Relaxed structures: Ba3MoO6

In Ba3MoO6, one Mo atom in 4 (site 2 of 2) was replaced by Nb or W. All runs used one cell of 40 atoms, in which the atoms and the lattice relaxed.

Ba3MoO6 (R-3), relaxed in r2SCAN+rVV10:
{"group": "R-3", "cell": {"a": 10.265, "c": 11.937}, "sites": [["Ba", "18f", 0.0402, 0.7705, 0.2065], ["Mo", "3a", 0, 0, 0], ["Mo", "3b", 0, 0, 0.5], ["O", "18f", 0.021, 0.8539, 0.41], ["O", "18f", 0.025, 0.861, 0.9056]]}

Nb substituting for Mo (site 2 of 2) in Ba3MoO6 (R-3), 1 in 4, spin-polarized, relaxed in r2SCAN:
{"group": "R-3", "cell": {"a": 10.346, "c": 24.006}, "sites": [["Ba", "18f", 0.0386, 0.7709, 0.1471], ["Ba", "18f", 0.0392, 0.7698, 0.6468], ["Mo", "3a", 0, 0, 0], ["Mo", "6c", 0, 0, 0.2507], ["Nb", "3b", 0, 0, 0.5], ["O", "18f", 0.0224, 0.8561, 0.0447], ["O", "18f", 0.024, 0.8613, 0.7962], ["O", "18f", 0.0242, 0.8615, 0.2978], ["O", "18f", 0.0254, 0.8501, 0.5454]]}

Nb substituting for Mo (site 2 of 2) in Ba3MoO6 (R-3), 1 in 4, spin-polarized, relaxed in PBEsol:
{"group": "R-3", "cell": {"a": 10.252, "c": 23.842}, "sites": [["Ba", "18f", 0.0393, 0.7713, 0.1472], ["Ba", "18f", 0.0398, 0.7706, 0.6467], ["Mo", "3a", 0, 0, 0], ["Mo", "6c", 0, 0, 0.2507], ["Nb", "3b", 0, 0, 0.5], ["O", "18f", 0.0233, 0.8551, 0.0449], ["O", "18f", 0.0244, 0.8606, 0.7965], ["O", "18f", 0.0245, 0.8607, 0.2982], ["O", "18f", 0.0265, 0.8492, 0.5455]]}

Nb substituting for Mo (site 2 of 2) in Ba3MoO6 (R-3), 1 in 4, spin-polarized, relaxed in r2SCAN+rVV10:
{"group": "R-3", "cell": {"a": 10.31, "c": 23.871}, "sites": [["Ba", "18f", 0.0385, 0.7704, 0.1471], ["Ba", "18f", 0.0391, 0.7692, 0.6469], ["Mo", "3a", 0, 0, 0], ["Mo", "6c", 0, 0, 0.2508], ["Nb", "3b", 0, 0, 0.5], ["O", "18f", 0.021, 0.855, 0.045], ["O", "18f", 0.024, 0.8609, 0.7963], ["O", "18f", 0.0241, 0.849, 0.5456], ["O", "18f", 0.0242, 0.8612, 0.298]]}

W substituting for Mo (site 2 of 2) in Ba3MoO6 (R-3), 1 in 4, relaxed in r2SCAN:
{"group": "R-3", "cell": {"a": 10.314, "c": 23.983}, "sites": [["Ba", "18f", 0.0397, 0.771, 0.1468], ["Ba", "18f", 0.0401, 0.7707, 0.6468], ["Mo", "3a", 0, 0, 0], ["Mo", "6c", 0, 0, 0.2501], ["O", "18f", 0.0228, 0.8554, 0.0448], ["O", "18f", 0.023, 0.8555, 0.5449], ["O", "18f", 0.0246, 0.8612, 0.797], ["O", "18f", 0.0247, 0.8613, 0.2971], ["W", "3b", 0, 0, 0.5]]}

W substituting for Mo (site 2 of 2) in Ba3MoO6 (R-3), 1 in 4, relaxed in PBEsol:
{"group": "R-3", "cell": {"a": 10.228, "c": 23.796}, "sites": [["Ba", "18f", 0.0402, 0.7715, 0.147], ["Ba", "18f", 0.0406, 0.7712, 0.6472], ["Mo", "3a", 0, 0, 0], ["Mo", "6c", 0, 0, 0.2501], ["O", "18f", 0.0239, 0.8547, 0.045], ["O", "18f", 0.024, 0.8546, 0.5451], ["O", "18f", 0.0248, 0.8604, 0.7974], ["O", "18f", 0.0249, 0.8605, 0.2975], ["W", "3b", 0, 0, 0.5]]}

W substituting for Mo (site 2 of 2) in Ba3MoO6 (R-3), 1 in 4, relaxed in r2SCAN+rVV10:
{"group": "R-3", "cell": {"a": 10.274, "c": 23.861}, "sites": [["Ba", "18f", 0.0396, 0.7706, 0.1468], ["Ba", "18f", 0.04, 0.7703, 0.6468], ["Mo", "3a", 0, 0, 0], ["Mo", "6c", 0, 0, 0.2501], ["O", "18f", 0.0213, 0.8542, 0.045], ["O", "18f", 0.0214, 0.8543, 0.5451], ["O", "18f", 0.0248, 0.8609, 0.7971], ["O", "18f", 0.0248, 0.861, 0.2973], ["W", "3b", 0, 0, 0.5]]}
